Relaxed structures: Nb5Al

In Nb5Al, every Nb atom was replaced by Ti, V or Ta. Each began in the structure of Nb5Al, and the atoms and the lattice relaxed within its symmetry.

Nb5Al (Cmmm), relaxed in r2SCAN+D3(BJ)-ATM (our DFT code):
{"group": "Cmmm", "cell": {"a": 4.486, "b": 13.642, "c": 3.426}, "sites": [["Al", "2c", 0, 0.5, 0.5], ["Nb", "2a", 0, 0, 0], ["Nb", "4i", 0, 0.33, 0], ["Nb", "4j", 0, 0.1599, 0.5]]}

Nb5Al (Cmmm), relaxed in TM (VASP):
{"group": "Cmmm", "cell": {"a": 4.496, "b": 13.628, "c": 3.418}, "sites": [["Al", "2c", 0, 0.5, 0.5], ["Nb", "2a", 0, 0, 0], ["Nb", "4i", 0, 0.3302, 0], ["Nb", "4j", 0, 0.1606, 0.5]]}

Nb5Al (Cmmm), relaxed in HSE06 (our DFT code):
{"group": "Cmmm", "cell": {"a": 4.452, "b": 13.711, "c": 3.434}, "sites": [["Al", "2c", 0, 0.5, 0.5], ["Nb", "2a", 0, 0, 0], ["Nb", "4i", 0, 0.3304, 0], ["Nb", "4j", 0, 0.1591, 0.5]]}

Nb5Al (Cmmm), relaxed in vdW-DF-cx (SIESTA):
{"group": "Cmmm", "cell": {"a": 4.497, "b": 13.633, "c": 3.398}, "sites": [["Al", "2c", 0, 0.5, 0.5], ["Nb", "2a", 0, 0, 0], ["Nb", "4i", 0, 0.3294, 0], ["Nb", "4j", 0, 0.1608, 0.5]]}

Ti5Al (Cmmm), relaxed in r2SCAN+D3(BJ)-ATM (our DFT code):
{"group": "Cmmm", "cell": {"a": 4.054, "b": 12.193, "c": 4.035}, "sites": [["Al", "2c", 0, 0.5, 0.5], ["Ti", "2a", 0, 0, 0], ["Ti", "4i", 0, 0.334, 0], ["Ti", "4j", 0, 0.1652, 0.5]]}

Ti5Al (Cmmm), relaxed in vdW-DF-cx (SIESTA):
{"group": "Cmmm", "cell": {"a": 4.039, "b": 12.198, "c": 4.03}, "sites": [["Al", "2c", 0, 0.5, 0.5], ["Ti", "2a", 0, 0, 0], ["Ti", "4i", 0, 0.3335, 0], ["Ti", "4j", 0, 0.1657, 0.5]]}

V5Al (Cmmm), relaxed in TM (VASP):
{"group": "Cmmm", "cell": {"a": 4.284, "b": 12.409, "c": 3.067}, "sites": [["Al", "2c", 0, 0.5, 0.5], ["V", "2a", 0, 0, 0], ["V", "4i", 0, 0.3225, 0], ["V", "4j", 0, 0.1617, 0.5]]}

V5Al (Cmmm), relaxed in vdW-DF-cx (SIESTA):
{"group": "Cmmm", "cell": {"a": 4.302, "b": 12.362, "c": 3.048}, "sites": [["Al", "2c", 0, 0.5, 0.5], ["V", "2a", 0, 0, 0], ["V", "4i", 0, 0.3209, 0], ["V", "4j", 0, 0.1623, 0.5]]}

Ta5Al (Cmmm), relaxed in r2SCAN+D3(BJ)-ATM (our DFT code):
{"group": "Cmmm", "cell": {"a": 4.505, "b": 13.581, "c": 3.428}, "sites": [["Al", "2c", 0, 0.5, 0.5], ["Ta", "2a", 0, 0, 0], ["Ta", "4i", 0, 0.3314, 0], ["Ta", "4j", 0, 0.1612, 0.5]]}

Ta5Al (Cmmm), relaxed in TM (VASP):
{"group": "Cmmm", "cell": {"a": 4.515, "b": 13.579, "c": 3.424}, "sites": [["Al", "2c", 0, 0.5, 0.5], ["Ta", "2a", 0, 0, 0], ["Ta", "4i", 0, 0.3316, 0], ["Ta", "4j", 0, 0.1619, 0.5]]}

Ta5Al (Cmmm), relaxed in HSE06 (our DFT code):
{"group": "Cmmm", "cell": {"a": 4.529, "b": 13.644, "c": 3.437}, "sites": [["Al", "2c", 0, 0.5, 0.5], ["Ta", "2a", 0, 0, 0], ["Ta", "4i", 0, 0.3309, 0], ["Ta", "4j", 0, 0.1611, 0.5]]}

Ta5Al (Cmmm), relaxed in vdW-DF-cx (SIESTA):
{"group": "Cmmm", "cell": {"a": 4.507, "b": 13.593, "c": 3.421}, "sites": [["Al", "2c", 0, 0.5, 0.5], ["Ta", "2a", 0, 0, 0], ["Ta", "4i", 0, 0.3308, 0], ["Ta", "4j", 0, 0.1618, 0.5]]}

V5Al (Cmmm), held on the lattice of Nb5Al, relaxed in r2SCAN (our DFT code):
{"group": "Cmmm", "cell": {"a": 4.503, "b": 13.682, "c": 3.438}, "sites": [["Al", "2c", 0, 0.5, 0.5], ["V", "2a", 0, 0, 0], ["V", "4i", 0, 0.3157, 0], ["V", "4j", 0, 0.1636, 0.5]]}

V5Al (Cmmm), held on the lattice of Nb5Al, relaxed in PBEsol (our DFT code):
{"group": "Cmmm", "cell": {"a": 4.479, "b": 13.586, "c": 3.392}, "sites": [["Al", "2c", 0, 0.5, 0.5], ["V", "2a", 0, 0, 0], ["V", "4i", 0, 0.3149, 0], ["V", "4j", 0, 0.1644, 0.5]]}

V5Al (Cmmm), held on the lattice of Nb5Al, relaxed in r2SCAN+D3(BJ)-ATM (our DFT code):
{"group": "Cmmm", "cell": {"a": 4.486, "b": 13.643, "c": 3.426}, "sites": [["Al", "2c", 0, 0.5, 0.5], ["V", "2a", 0, 0, 0], ["V", "4i", 0, 0.3161, 0], ["V", "4j", 0, 0.1633, 0.5]]}

V5Al (Cmmm), held on the lattice of Nb5Al, relaxed in HSE06 (our DFT code):
{"group": "Cmmm", "cell": {"a": 4.451, "b": 13.708, "c": 3.434}, "sites": [["Al", "2c", 0, 0.5, 0.5], ["V", "2a", 0, 0, 0], ["V", "4i", 0, 0.3096, 0], ["V", "4j", 0, 0.1632, 0.5]]}

V5Al (Cmmm), held on the lattice of Nb5Al, relaxed in vdW-DF-cx (SIESTA):
{"group": "Cmmm", "cell": {"a": 4.497, "b": 13.633, "c": 3.398}, "sites": [["Al", "2c", 0, 0.5, 0.5], ["V", "2a", 0, 0, 0], ["V", "4i", 0, 0.3161, 0], ["V", "4j", 0, 0.1646, 0.5]]}
